Relaxed structures: NbSnS2Se2

In NbSnS2Se2, every Nb atom was replaced by Ti, V, Hf or W. Each began in the structure of NbSnS2Se2, and the atoms and the lattice relaxed within its symmetry.

NbSnS2Se2 (P-3m1), relaxed in rev-vdW-DF2 (VASP):
{"group": "P-3m1", "cell": {"a": 3.588, "c": 11.967}, "sites": [["Nb", "1a", 0, 0, 0], ["S", "2d", "1/3", "2/3", 0.6272], ["Se", "2d", "1/3", "2/3", 0.1353], ["Sn", "1b", 0, 0, 0.5]]}

TiSnS2Se2 (P-3m1), relaxed in rev-vdW-DF2 (VASP):
{"group": "P-3m1", "cell": {"a": 3.613, "c": 11.897}, "sites": [["S", "2d", "1/3", "2/3", 0.627], ["Se", "2d", "1/3", "2/3", 0.127], ["Sn", "1b", 0, 0, 0.5], ["Ti", "1a", 0, 0, 0]]}

TiSnS2Se2 (P-3m1), relaxed in r2SCAN+rVV10 (VASP):
{"group": "P-3m1", "cell": {"a": 3.611, "c": 12.054}, "sites": [["S", "2d", "1/3", "2/3", 0.6231], ["Se", "2d", "1/3", "2/3", 0.1242], ["Sn", "1b", 0, 0, 0.5], ["Ti", "1a", 0, 0, 0]]}

VSnS2Se2 (P-3m1), spin-polarized, unstable to distortion according to a learned potential, relaxed in rev-vdW-DF2 (VASP):
{"group": "P-3m1", "cell": {"a": 3.559, "c": 11.849}, "sites": [["S", "2d", "1/3", "2/3", 0.6291], ["Se", "2d", "1/3", "2/3", 0.1249], ["Sn", "1b", 0, 0, 0.5], ["V", "1a", 0, 0, 0]]}

HfSnS2Se2 (P-3m1), relaxed in rev-vdW-DF2 (VASP):
{"group": "P-3m1", "cell": {"a": 3.712, "c": 11.991}, "sites": [["Hf", "1a", 0, 0, 0], ["S", "2d", "1/3", "2/3", 0.6231], ["Se", "2d", "1/3", "2/3", 0.1327], ["Sn", "1b", 0, 0, 0.5]]}

HfSnS2Se2 (P-3m1), relaxed in r2SCAN+rVV10 (VASP):
{"group": "P-3m1", "cell": {"a": 3.707, "c": 12.122}, "sites": [["Hf", "1a", 0, 0, 0], ["S", "2d", "1/3", "2/3", 0.6196], ["Se", "2d", "1/3", "2/3", 0.1298], ["Sn", "1b", 0, 0, 0.5]]}

WSnS2Se2 (P-3m1), unstable to distortion according to a learned potential, relaxed in rev-vdW-DF2 (VASP):
{"group": "P-3m1", "cell": {"a": 3.536, "c": 12.052}, "sites": [["S", "2d", "1/3", "2/3", 0.6279], ["Se", "2d", "1/3", "2/3", 0.1315], ["Sn", "1b", 0, 0, 0.5], ["W", "1a", 0, 0, 0]]}

VSnS2Se2 (P-3m1), held on the lattice of NbSnS2Se2, spin-polarized, relaxed in rev-vdW-DF2 (VASP):
{"group": "P-3m1", "cell": {"a": 3.588, "c": 11.969}, "sites": [["S", "2d", "1/3", "2/3", 0.6272], ["Se", "2d", "1/3", "2/3", 0.1229], ["Sn", "1b", 0, 0, 0.5], ["V", "1a", 0, 0, 0]]}

VSnS2Se2 (P-3m1), held on the lattice of NbSnS2Se2, spin-polarized, relaxed in r2SCAN+rVV10 (VASP):
{"group": "P-3m1", "cell": {"a": 3.587, "c": 12.138}, "sites": [["S", "2d", "1/3", "2/3", 0.6231], ["Se", "2d", "1/3", "2/3", 0.121], ["Sn", "1b", 0, 0, 0.5], ["V", "1a", 0, 0, 0]]}
